Relaxed structures: PdNiSn2

In PdNiSn2, every Ni atom was replaced by Cu, Ag or Pt. Each began in the structure of PdNiSn2, and the atoms and the lattice relaxed within its symmetry.

PdNiSn2 (P-3m1), relaxed in PBEsol (our DFT code):
{"group": "P-3m1", "cell": {"a": 3.995, "c": 5.272}, "sites": [["Ni", "1a", 0, 0, 0], ["Pd", "1b", 0, 0, 0.5], ["Sn", "2d", "1/3", "2/3", 0.2292]]}

PdNiSn2 (P-3m1), relaxed in optB86b-vdW (VASP):
{"group": "P-3m1", "cell": {"a": 4.019, "c": 5.321}, "sites": [["Ni", "1a", 0, 0, 0], ["Pd", "1b", 0, 0, 0.5], ["Sn", "2d", "1/3", "2/3", 0.2296]]}

PdCuSn2 (P-3m1), relaxed in optB86b-vdW (VASP):
{"group": "P-3m1", "cell": {"a": 4.101, "c": 5.35}, "sites": [["Cu", "1a", 0, 0, 0], ["Pd", "1b", 0, 0, 0.5], ["Sn", "2d", "1/3", "2/3", 0.2444]]}

PdAgSn2 (P-3m1), relaxed in optB86b-vdW (VASP):
{"group": "P-3m1", "cell": {"a": 4.192, "c": 5.652}, "sites": [["Ag", "1a", 0, 0, 0], ["Pd", "1b", 0, 0, 0.5], ["Sn", "2d", "1/3", "2/3", 0.2731]]}

PdPtSn2 (P-3m1), relaxed in PBEsol (our DFT code):
{"group": "P-3m1", "cell": {"a": 4.101, "c": 5.465}, "sites": [["Pd", "1b", 0, 0, 0.5], ["Pt", "1a", 0, 0, 0], ["Sn", "2d", "1/3", "2/3", 0.2474]]}

PdPtSn2 (P-3m1), relaxed in optB86b-vdW (VASP):
{"group": "P-3m1", "cell": {"a": 4.124, "c": 5.513}, "sites": [["Pd", "1b", 0, 0, 0.5], ["Pt", "1a", 0, 0, 0], ["Sn", "2d", "1/3", "2/3", 0.2475]]}

PdPtSn2 (P-3m1), relaxed in r2SCAN (our DFT code):
{"group": "P-3m1", "cell": {"a": 4.117, "c": 5.511}, "sites": [["Pd", "1b", 0, 0, 0.5], ["Pt", "1a", 0, 0, 0], ["Sn", "2d", "1/3", "2/3", 0.2459]]}

PdAgSn2 (P-3m1), held on the lattice of PdNiSn2, relaxed in PBEsol (our DFT code):
{"group": "P-3m1", "cell": {"a": 3.995, "c": 5.272}, "sites": [["Ag", "1a", 0, 0, 0], ["Pd", "1b", 0, 0, 0.5], ["Sn", "2d", "1/3", "2/3", 0.2652]]}

PdAgSn2 (P-3m1), held on the lattice of PdNiSn2, relaxed in optB86b-vdW (VASP):
{"group": "P-3m1", "cell": {"a": 4.019, "c": 5.321}, "sites": [["Ag", "1a", 0, 0, 0], ["Pd", "1b", 0, 0, 0.5], ["Sn", "2d", "1/3", "2/3", 0.2655]]}

PdAgSn2 (P-3m1), held on the lattice of PdNiSn2, relaxed in r2SCAN (our DFT code):
{"group": "P-3m1", "cell": {"a": 4.012, "c": 5.315}, "sites": [["Ag", "1a", 0, 0, 0], ["Pd", "1b", 0, 0, 0.5], ["Sn", "2d", "1/3", "2/3", 0.2666]]}
